Crystal record: Sr2RuTaO6 (C2/m)

This crystal was modelled from Sr2RuNbO6 (C2/m; itself made from SrRuO3 by substitution) by replacing Nb by Ta.

Method
The geometry is from PBEsol (VASP, 520 eV cutoff) under symmetry constraints. Values from the machine-learned potential SevenNet-l3i5 follow a separate relaxation.

Computing times, on virtual CPUs of a shared server
Method | k-points | One run
PBEsol (VASP) | 7×7×7 | 2.4 min on 8 CPUs
r2SCAN+rVV10 (VASP) | 7×7×7 | 4.1 min on 12 CPUs
SevenNet-l3i5 | n/a | under 1 s on 1 CPU
One run is the wall time to compute the 10-atom cell from scratch, at fixed geometry with those k-points, plus any analysis of its bands, orbitals and charges, which differs between methods.

The density of states is a broadened average over interpolated bands, and can be 20% or more from the value at the Fermi level itself. PBEsol often misses the gap of magnetic compounds like this one. The spins were started parallel, and another order may lie lower.

Structure
The crystal is monoclinic (C2/m). Its primitive cell in JSON:
{"lattice_angstrom": [[5.5946, 0.0012, -0.0029], [2.8062, 4.8399, -0.0029], [-2.8289, -1.6302, 4.5887]], "species": ["O", "O", "O", "O", "O", "O", "Sr", "Sr", "Ta", "Ru"], "fractional": [[0.2726, 0.7752, 0.7716], [0.2482, 0.2482, 0.7021], [0.2248, 0.7274, 0.2284], [0.7752, 0.2726, 0.7716], [0.7518, 0.7518, 0.2979], [0.7274, 0.2248, 0.2284], [0.249, 0.249, 0.2468], [0.751, 0.751, 0.7532], [0.0, 0.0, 0.5], [0.5, 0.5, 0.0]]}

Properties
Property | PBEsol | SevenNet-l3i5
Formation energy (eV/atom) | −2.597 | −2.468
Spin moment per atom (μB) | 0.10 | n/a
Volume per atom (Å³) | 12.42 | 13.02
Bulk modulus (GPa) | n/a | 171
Density of states at E_F (states/eV per atom) | 0.35 | n/a

It has no band gap in PBEsol, and the states at the Fermi level are mainly Ru d.

Stability
At 0 K, SevenNet-l3i5 finds it unstable, with imaginary vibration in a supercell of 80 atoms (down to 38i cm⁻¹).